PbMg2S2Se (P3m1)

PbMg2S2Se was modelled from PbCd2S2Se (P3m1; itself made from CdS by substitution) by replacing Cd by Mg.

How was it computed?
We optimised the atoms and lattice with plane-wave PBE in VASP, keeping the symmetry. For comparison we relaxed it with the machine-learned potential PET-MAD-S 1.6.

Computing times, on virtual CPUs of a shared server
Method | k-points | One run
PBE (VASP) | 7×7×2 | 67 s on 1 CPU
PET-MAD-S 1.6 | n/a | under 1 s on 1 CPU
One run is the wall time to compute the 6-atom cell from scratch, at fixed geometry with those k-points, plus any analysis of its bands, orbitals and charges, which differs between methods.

A machine-learned potential finds that this structure, once disturbed, distorts and gains at least 54 meV per atom. Spin-orbit coupling is left out of the properties listed below, though the crystal holds Pb. The formation energy's elemental references include the S8 molecule.

Where are the atoms?
The crystal is trigonal, P3m1 (No. 156), with a = 4.194 Å, c = 11.129 Å. Its sites are S 1c (2/3, 1/3, 0.5478), 1b (1/3, 2/3, 0.9482); Se 1a (0, 0, 0.2480); Mg 1a (0, 0, 0.0115), 1c (2/3, 1/3, 0.3228); Pb 1b (1/3, 2/3, 0.6717). Pb has 4 S at 2.79 to 3.08 Å.

What does the calculation predict?
Property | PBE | PET-MAD-S 1.6
Band gap (eV) | 1.57 | n/a
Formation energy (eV/atom) | −0.973 | −1.169
Volume per atom (Å³) | 28.25 | 27.70
Harmonic-mean electron mass (m_e) | 0.660 | n/a
Harmonic-mean hole mass (m_e) | 1.15 | n/a

In PBE the gap is indirect; the valence edge is mainly S p.

What is known of its stability?
At 0 K, PET-MAD-S 1.6 finds a vibration that is very soft or unstable.